Crystal record: Fe3Co5Pt8 (Amm2)

The starting structure is that of CoPt (P4/mmm), with 3/8 of the Co replaced by Fe in one ordered arrangement.

We optimised the atoms and lattice with plane-wave PBEsol, keeping the symmetry. For comparison we relaxed it with the machine-learned potential MACE-MPA-0.

Computing times, on virtual CPUs of a shared Intel Xeon (Granite Rapids) server
Method | k-points | One run
PBEsol | 11×6×6 | 3.3 min on 16 CPUs
MACE-MPA-0 | n/a | under 1 s on 1 CPU
One run is the wall time to compute the 16-atom cell from scratch, at fixed geometry with those k-points, plus any analysis of its bands, orbitals and charges, which differs between methods.

The density of states is a broadened average over interpolated bands, and can be 20% or more from the value at the Fermi level itself. Bulk Fe3Co5Pt8 was computed with parallel spins. At its relaxed geometry under PBEsol, the lower of two antiparallel starts ends within 15 meV per magnetic atom, so the true order is left open. The k-mesh alone can make changes of about 3% in the density of states, so its trend here is hardly resolved.

The crystal is orthorhombic, Amm2 (No. 38), with a = 2.663 Å, b = 5.345 Å, c = 29.513 Å. Its sites are Fe 2a (0, 0, 0.7506), 2a (0, 0, 0.1244), 2a (0, 0, 0.2500); Co 2a (0, 0, 0.9999), 2a (0, 0, 0.4993), 2a (0, 0, 0.6242), 2a (0, 0, 0.8758), 2a (0, 0, 0.3758); Pt 4e (1/2, 0.251, 0.0616), 4e (1/2, 0.252, 0.1869), 4e (1/2, 0.250, 0.3138), 4e (1/2, 0.250, 0.4377).

Formation energy (eV/atom): PBEsol gives −0.118, MACE-MPA-0 gives −0.140
Bulk modulus (GPa): MACE-MPA-0 gives 224
Density of states within 0.4 eV of E_F (states/eV per atom): PBEsol gives 1.05

At 0 K, MACE-MPA-0 finds no imaginary vibration at the zone centre.